Relaxed structures: Ti2Pd5

One point defect at a time was put into Ti2Pd5: Ti vacancy; Pd vacancy (next to 8 Pd and 4 Ti); Pd vacancy (next to 9 Pd and 3 Ti). The perfect cell has 28 atoms. Its lattice was held, and the atoms relaxed.

Ti2Pd5 (P-1), relaxed in r2SCAN:
{"group": "P-1", "cell": {"a": 4.689, "b": 6.715, "c": 7.208, "alpha": 94.99, "beta": 90.0, "gamma": 110.43}, "sites": [["Pd", "2i", 0.034, 0.425, 0.8202], ["Pd", "2i", 0.1818, 0.744, 0.5424], ["Pd", "2i", 0.2925, 0.9999, 0.2499], ["Pd", "2i", 0.3909, 0.4249, 0.3202], ["Pd", "2i", 0.4377, 0.2561, 0.9577], ["Ti", "2i", 0.1095, 0.8272, 0.8962], ["Ti", "2i", 0.282, 0.1731, 0.6038]]}

Ti2Pd5 (P-1), relaxed in PBEsol:
{"group": "P-1", "cell": {"a": 4.692, "b": 6.637, "c": 7.126, "alpha": 94.52, "beta": 90.0, "gamma": 110.7}, "sites": [["Pd", "2i", 0.0388, 0.4247, 0.8203], ["Pd", "2i", 0.1852, 0.739, 0.5415], ["Pd", "2i", 0.2999, 0, 0.2499], ["Pd", "2i", 0.3859, 0.4246, 0.3203], ["Pd", "2i", 0.4463, 0.2612, 0.9586], ["Ti", "2i", 0.1035, 0.8288, 0.8961], ["Ti", "2i", 0.2745, 0.1713, 0.6039]]}

A neutral Ti vacancy in Ti2Pd5 (P-1), 28-atom cell, relaxed in r2SCAN:
27
Lattice="-6.293 2.3443 0.0169 0.6504 4.6886 -7.179 0.6504 -4.6886 -7.179" pbc="T T T"
Pd -1.498 0.818 -13.069
Ti 0.029 -0.866 -11.445
Pd -3.671 0.943 -11.018
Pd -0.703 1.488 -10.473
Pd -1.799 -0.835 -9.468
Pd -1.882 3.87 -9.461
Pd 0.77 3.369 -8.993
Pd -5.462 0.968 -8.915
Pd -2.804 1.532 -8.442
Ti -0.352 0.916 -7.968
Ti -0.322 -3.767 -7.929
Pd -4.098 3.756 -7.568
Pd -3.977 -0.888 -7.479
Pd -0.982 -1.467 -6.845
Pd -0.969 3.249 -6.849
Ti -4.628 1.404 -6.368
Ti -4.595 6.07 -6.415
Pd -2.132 0.853 -5.873
Pd -5.798 -1.07 -5.354
Pd -5.801 3.743 -5.372
Pd -3.141 -1.504 -4.902
Pd -3.187 3.178 -4.878
Ti -0.736 -0.881 -4.318
Pd -4.386 0.813 -3.881
Pd -1.305 1.47 -3.286
Ti -4.923 3.271 -2.874
Pd -3.527 1.502 -1.307

A neutral Ti vacancy in Ti2Pd5 (P-1), 28-atom cell, relaxed in PBEsol:
27
Lattice="-6.2083 2.346 -0.01 0.6112 4.692 -7.0996 0.6112 -4.692 -7.0996" pbc="T T T"
Pd -1.531 0.791 -12.937
Ti 0.008 -0.821 -11.317
Pd -3.633 0.891 -10.917
Pd -0.779 1.514 -10.373
Pd -1.814 -0.811 -9.37
Pd -1.894 3.891 -9.36
Pd 0.727 3.326 -8.895
Pd -5.43 0.927 -8.846
Pd -2.814 1.553 -8.363
Ti -0.35 0.892 -7.895
Pd -4.023 3.799 -7.481
Pd -3.93 -0.866 -7.408
Pd -1.037 -1.496 -6.785
Pd -1.016 3.216 -6.784
Ti -4.58 6.116 -6.365
Ti -4.602 1.438 -6.33
Pd -2.13 0.818 -5.826
Pd 0.456 -3.353 -5.317
Pd -5.747 3.764 -5.338
Pd -3.144 -1.536 -4.85
Pd -3.157 3.154 -4.839
Ti -0.731 -0.858 -4.276
Pd -4.303 0.802 -3.854
Pd -1.339 1.5 -3.267
Ti -4.886 3.241 -2.857
Pd -3.483 1.529 -1.306
Ti -0.963 0.884 -0.754

A neutral Pd vacancy (next to 8 Pd and 4 Ti) in Ti2Pd5 (P-1), 28-atom cell, relaxed in r2SCAN:
27
Lattice="-6.293 2.3443 0.0169 0.6504 4.6886 -7.179 0.6504 -4.6886 -7.179" pbc="T T T"
Pd -1.46 0.849 -13.057
Ti -0.038 -0.924 -11.519
Pd -3.716 0.9 -11.066
Pd -0.677 1.445 -10.467
Ti -4.268 3.31 -9.957
Pd -1.851 -0.835 -9.481
Pd -1.792 3.847 -9.439
Pd 0.785 -1.301 -8.955
Pd -5.454 5.535 -8.953
Pd -2.914 1.578 -8.432
Ti -0.326 -3.758 -7.901
Ti -0.477 0.895 -7.936
Pd -4.011 -0.903 -7.472
Pd -0.937 3.255 -6.873
Pd -0.998 -1.465 -6.849
Ti -4.562 5.985 -6.47
Ti -4.633 1.494 -6.437
Pd -2.17 0.852 -5.872
Pd 0.471 1.351 -5.459
Pd -5.757 -0.994 -5.338
Pd -3.215 3.228 -4.958
Pd -3.164 -1.521 -4.851
Ti -0.686 -0.929 -4.316
Pd -4.309 0.921 -3.884
Pd -1.299 1.452 -3.261
Ti -4.943 3.27 -2.844
Pd -3.515 1.46 -1.266

A neutral Pd vacancy (next to 8 Pd and 4 Ti) in Ti2Pd5 (P-1), 28-atom cell, relaxed in PBEsol:
27
Lattice="-6.2083 2.346 -0.01 0.6112 4.692 -7.0996 0.6112 -4.692 -7.0996" pbc="T T T"
Pd -1.497 0.824 -12.923
Ti -0.072 -0.887 -11.395
Pd -3.672 0.866 -10.952
Pd -0.742 1.479 -10.36
Ti -4.268 3.276 -9.877
Pd -1.859 -0.813 -9.39
Pd -1.815 3.877 -9.348
Pd 0.744 -1.352 -8.859
Pd -5.421 5.53 -8.881
Pd -2.9 1.598 -8.354
Ti -0.479 0.865 -7.854
Ti -0.348 -3.795 -7.821
Pd -3.955 -0.87 -7.404
Pd -1.045 -1.492 -6.791
Pd -0.99 3.225 -6.811
Ti -4.607 1.525 -6.382
Ti -4.544 6.038 -6.41
Pd -2.158 0.825 -5.82
Pd 0.448 1.391 -5.386
Pd -5.71 -0.946 -5.312
Pd -3.184 3.198 -4.911
Pd -3.154 -1.546 -4.817
Ti -0.69 -0.894 -4.277
Pd -4.235 0.887 -3.849
Pd -1.329 1.484 -3.241
Ti -4.897 3.234 -2.834
Pd -3.471 1.488 -1.265

A neutral Pd vacancy (next to 9 Pd and 3 Ti) in Ti2Pd5 (P-1), 28-atom cell, relaxed in r2SCAN:
27
Lattice="-6.293 2.3443 0.0169 0.6504 4.6886 -7.179 0.6504 -4.6886 -7.179" pbc="T T T"
Pd -1.509 0.945 -13.017
Ti -0.05 -0.927 -11.521
Pd -3.624 0.998 -11.096
Pd -0.633 1.437 -10.445
Ti -4.313 3.284 -9.974
Pd -1.858 3.828 -9.593
Pd -1.811 -0.84 -9.451
Pd -5.452 0.95 -8.985
Pd 0.79 3.346 -8.985
Pd -2.841 1.518 -8.444
Ti -0.36 -3.78 -7.922
Ti -0.38 0.93 -7.889
Pd -4.032 3.796 -7.465
Pd -3.928 -0.918 -7.414
Pd -0.939 -1.466 -6.865
Pd -1.056 3.259 -6.894
Ti -4.642 1.416 -6.422
Ti -4.622 6.109 -6.447
Pd -2.18 0.77 -5.841
Pd 0.463 1.409 -5.373
Pd -5.718 -1.06 -5.334
Pd -3.181 3.208 -4.874
Ti -0.766 -0.949 -4.359
Pd -4.329 0.888 -3.899
Pd -1.317 1.442 -3.276
Ti -4.928 3.283 -2.834
Pd -3.495 1.476 -1.285

A neutral Pd vacancy (next to 9 Pd and 3 Ti) in Ti2Pd5 (P-1), 28-atom cell, relaxed in PBEsol:
27
Lattice="-6.2083 2.346 -0.01 0.6112 4.692 -7.0996 0.6112 -4.692 -7.0996" pbc="T T T"
Ti -3.977 1.467 -13.485
Pd -1.539 0.896 -12.893
Ti -0.087 -0.897 -11.395
Pd -3.6 0.948 -10.979
Pd -0.704 1.47 -10.346
Ti -4.291 3.25 -9.897
Pd -1.863 3.86 -9.469
Pd -1.827 -0.816 -9.363
Pd -5.421 0.921 -8.903
Pd 0.748 3.307 -8.885
Pd -2.842 1.542 -8.37
Ti -0.395 0.893 -7.815
Pd -3.975 3.832 -7.398
Pd -3.886 -0.89 -7.347
Pd -1.003 -1.496 -6.803
Pd -1.078 3.229 -6.825
Ti -4.615 1.449 -6.369
Pd -2.168 0.77 -5.8
Pd -5.68 -1.009 -5.306
Pd 0.438 1.432 -5.316
Pd -3.161 3.182 -4.835
Ti -0.777 -0.92 -4.322
Pd -4.252 0.857 -3.869
Pd -1.347 1.473 -3.256
Ti -4.893 3.243 -2.825
Pd -3.458 1.51 -1.284
Ti -0.994 0.874 -0.741
